Relaxed structures: Ca4Zn3In

In Ca4Zn3In, a fraction x of the In atoms was replaced by Cd. Every composition used one cell of 16 atoms with 2 of these sites, and the atoms and the lattice relaxed.

Ca4Zn3In (Fmmm), relaxed in r2SCAN (VASP):
{"group": "Fmmm", "cell": {"a": 7.369, "b": 7.517, "c": 14.768}, "sites": [["Ca", "16j", 0.25, 0.25, 0.1283], ["In", "4b", 0, 0, 0.5], ["Zn", "4a", 0, 0, 0], ["Zn", "8i", 0, 0, 0.2506]]}

Ca4Zn3In (Fmmm), relaxed in PBEsol (VASP):
{"group": "Fmmm", "cell": {"a": 7.281, "b": 7.413, "c": 14.626}, "sites": [["Ca", "16j", 0.25, 0.25, 0.1285], ["In", "4b", 0, 0, 0.5], ["Zn", "4a", 0, 0, 0], ["Zn", "8i", 0, 0, 0.2509]]}

Ca8Zn6CdIn (Cmmm), relaxed in PBEsol (VASP):
{"group": "Cmmm", "cell": {"a": 7.341, "b": 14.748, "c": 7.248}, "sites": [["Ca", "16r", 0.2492, 0.3715, 0.2497], ["Cd", "2b", 0, 0.5, 0], ["In", "2d", 0, 0, 0.5], ["Zn", "2a", 0, 0, 0], ["Zn", "2c", 0, 0.5, 0.5], ["Zn", "4i", 0, 0.2497, 0], ["Zn", "4j", 0, 0.2492, 0.5]]}

Ca4Zn3Cd (Fmmm), relaxed in r2SCAN (VASP):
{"group": "Fmmm", "cell": {"a": 7.294, "b": 7.494, "c": 14.805}, "sites": [["Ca", "16j", 0.25, 0.25, 0.1281], ["Cd", "4b", 0, 0, 0.5], ["Zn", "4a", 0, 0, 0], ["Zn", "8i", 0, 0, 0.2507]]}

Ca4Zn3Cd (Fmmm), relaxed in PBEsol (VASP):
{"group": "Fmmm", "cell": {"a": 7.185, "b": 7.403, "c": 14.67}, "sites": [["Ca", "16j", 0.25, 0.25, 0.1281], ["Cd", "4b", 0, 0, 0.5], ["Zn", "4a", 0, 0, 0], ["Zn", "8i", 0, 0, 0.2503]]}
